Hexagonal HfPt6Ge6 from first principles

This crystal was derived from HfCo6Ge6 (P6/mmm) by replacing Co by Pt.

r2SCAN: meta-GGA DFT (our DFT code), gave the structure
HSE06: hybrid DFT (our DFT code), at the r2SCAN geometry
PBEsol: plane-wave DFT (our DFT code), relaxed for itself
PET-OMat-S: machine-learned potential, relaxed for itself

Computing times, on virtual CPUs of a shared AMD EPYC server
Method | k-points | One run
r2SCAN (our DFT code) | 7×7×4 | 58 s on 1 CPU
r2SCAN (VASP) | 7×7×4 | not given
PBEsol (our DFT code) | 7×7×4 | 36 s on 1 CPU
MS0 (VASP) | 7×7×4 | not given
r2SCAN (our DFT code, second run) | 7×7×4 | 47 s on 1 CPU
HSE06 (our DFT code) | 7×7×4 | 69 s on 12 CPUs
PET-OMat-S | n/a | under 1 s on 1 CPU
One run is the wall time to compute the 13-atom cell from scratch, at fixed geometry with those k-points, plus any analysis of its bands, orbitals and charges, which differs between methods.

A machine-learned potential finds that this structure, once disturbed, distorts and gains at least 131 meV per atom. HSE06 tends to make a metal's bands too wide and its moments too large, so a GGA is often nearer to measurement. The density of states is a broadened average over interpolated bands, and can be 20% or more from the value at the Fermi level itself.

data_HfPt6Ge6
_symmetry_space_group_name_H-M 'P6/mmm'
_symmetry_Int_Tables_number 191
_cell_length_a 5.625
_cell_length_b 5.625
_cell_length_c 7.939
_cell_angle_alpha 90
_cell_angle_beta 90
_cell_angle_gamma 120
loop_
_atom_site_label
_atom_site_fract_x
_atom_site_fract_y
_atom_site_fract_z
Pt1 0 0.5 0.2487
Ge1 0.3333 0.6667 0
Ge2 0.3333 0.6667 0.5
Ge3 0 0 0.3387
Hf1 0 0 0

Property | r2SCAN | HSE06 | PBEsol | PET-OMat-S
Formation energy (eV/atom) | −0.201 | n/a | −0.270 | −0.270
Volume per atom (Å³) | 16.73 | n/a | 16.48 | 17.02
Density of states within 0.4 eV of E_F (states/eV per atom) | 0.51 | 0.38 | 0.57 | n/a
Highest phonon at Γ (cm⁻¹) | n/a | n/a | 264 | 255

It has no band gap in r2SCAN. It has none in HSE06 either.

At 0 K, PBEsol finds it unstable, with imaginary vibration at the zone centre (down to 92i cm⁻¹).